Relaxed structures: Co4Pt5Ni4

In Co4Pt5Ni4, one Co atom in 8 was replaced by Fe, Ga or Ru. All runs used one cell of 26 atoms, in which the atoms and the lattice relaxed.

Co4Pt5Ni4 (P-1), spin-polarized, relaxed in PBEsol:
{"group": "P-1", "cell": {"a": 3.655, "b": 6.888, "c": 6.889, "alpha": 85.98, "beta": 74.62, "gamma": 74.64}, "sites": [["Co", "2i", 0.1605, 0.0744, 0.6049], ["Co", "2i", 0.2348, 0.6049, 0.9256], ["Ni", "2i", 0.0723, 0.5401, 0.3152], ["Ni", "2i", 0.3876, 0.6848, 0.5401], ["Pt", "1a", 0, 0, 0], ["Pt", "2i", 0.2941, 0.1674, 0.2443], ["Pt", "2i", 0.4615, 0.2442, 0.8327]]}

Fe substituting for Co in Co4Pt5Ni4 (P-1), 1 in 8, spin-polarized, relaxed in PBEsol:
26
Lattice="4.6999 4.7004 -1.8294 -4.7002 4.7011 -1.8284 -0.0008 0.0011 7.3184" pbc="T T T"
Ni 1.061 5.38 -1.83
Co -2.492 6.213 -1.828
Pt -0.359 7.469 -1.826
Co -1.521 2.203 0.001
Ni 0.679 3.647 0.002
Pt -2.766 4.341 -0.004
Pt 2.766 5.07 0.002
Ni -0.675 5.756 -0.006
Co 1.51 7.201 0
Pt 0.361 1.931 1.824
Co 2.488 3.2 1.819
Ni -1.055 4.016 1.83
Ni 1.055 5.384 1.831
Fe -2.494 6.199 1.831
Pt -0.363 7.469 1.828
Pt 0 0.001 3.662
Co -1.508 2.205 3.659
Ni 0.674 3.645 3.658
Pt -2.76 4.343 3.665
Pt 2.764 5.056 3.659
Ni -0.678 5.763 3.667
Co 1.502 7.182 3.661
Pt -0.001 9.398 3.658
Pt 0.357 1.937 5.495
Co 2.493 3.202 5.499
Ni -1.055 4.024 5.49

Ga substituting for Co in Co4Pt5Ni4 (P-1), 1 in 8, spin-polarized, relaxed in PBEsol:
26
Lattice="4.6853 4.7111 -1.8363 -4.7023 4.7287 -1.8346 -0.0014 -0.0003 7.3411" pbc="T T T"
Ni 1.053 5.408 -1.838
Co -2.495 6.242 -1.837
Pt -0.366 7.503 -1.836
Co -1.508 2.212 0.004
Ni 0.667 3.66 0.001
Pt -2.765 4.349 -0.021
Pt 2.749 5.097 -0.001
Ni -0.652 5.766 -0.035
Co 1.5 7.232 -0.002
Pt 0.366 1.938 1.827
Co 2.475 3.262 1.774
Ni -1.048 4.006 1.836
Pt 4.668 4.697 1.838
Ni 1.036 5.414 1.836
Ga -2.509 6.184 1.838
Pt -0.411 7.494 1.834
Co -1.504 2.212 3.669
Ni 0.648 3.676 3.67
Pt -2.773 4.341 3.692
Pt 2.743 5.074 3.67
Ni -0.669 5.772 3.705
Co 1.486 7.209 3.673
Pt 0.353 1.942 5.516
Ni -1.05 4.042 5.504
Pt 4.679 4.706 5.502
Co 2.476 3.258 5.565

Ga substituting for Co in Co4Pt5Ni4 (P-1), 1 in 8, spin-polarized, relaxed in HSE06:
26
Lattice="4.7789 4.7783 -1.9237 -4.8052 4.8049 -1.9225 -0.0009 0.0005 7.6939" pbc="T T T"
Ni 1.038 5.553 -1.932
Co -2.575 6.198 -1.924
Pt -0.455 7.651 -1.94
Co -1.389 2.244 -0.007
Ni 0.732 3.738 0.003
Pt -2.858 4.362 0.01
Pt 2.842 5.232 -0.004
Ni -0.75 5.845 -0.031
Co 1.373 7.335 0.004
Pt -0.04 9.565 0.006
Pt 0.443 1.944 1.936
Co 2.544 3.409 1.886
Ni -1.049 4.034 1.935
Ni 1.05 5.542 1.923
Ga -2.582 6.171 1.926
Pt -0.501 7.608 1.945
Co -1.413 2.241 3.849
Ni 0.744 3.746 3.844
Pt 2.836 5.22 3.847
Co 1.397 7.359 3.846
Pt -2.882 4.349 3.855
Ni -0.748 5.82 3.865
Pt 0.435 1.944 5.753
Co 2.525 3.428 5.81
Ni -1.068 4.047 5.771
Pt 4.774 4.781 5.767

Ru substituting for Co in Co4Pt5Ni4 (P-1), 1 in 8, spin-polarized, relaxed in PBEsol:
26
Lattice="4.72 4.7279 -1.8324 -4.7012 4.7099 -1.8301 -0.0018 -0.0004 7.3242" pbc="T T T"
Pt 4.714 4.725 -1.829
Ni 1.077 5.406 -1.829
Co -2.485 6.231 -1.829
Pt -0.35 7.494 -1.832
Co -1.519 2.204 -0.004
Ni 0.69 3.663 0
Pt -2.766 4.333 -0.02
Pt 2.785 5.093 0.001
Ni -0.669 5.785 -0.001
Co 1.526 7.216 -0.005
Pt 0.015 9.43 -0.003
Pt 0.352 1.937 1.818
Co 2.49 3.226 1.81
Ni -1.054 4.026 1.829
Ni 1.073 5.398 1.827
Ru -2.471 6.226 1.83
Pt -0.306 7.52 1.832
Co -1.517 2.206 3.667
Ni 0.679 3.662 3.661
Pt -2.76 4.341 3.683
Pt 2.779 5.085 3.66
Ni -0.664 5.789 3.662
Co 1.522 7.211 3.665
Pt 0.353 1.94 5.507
Co 2.492 3.228 5.512
Ni -1.043 4.039 5.495
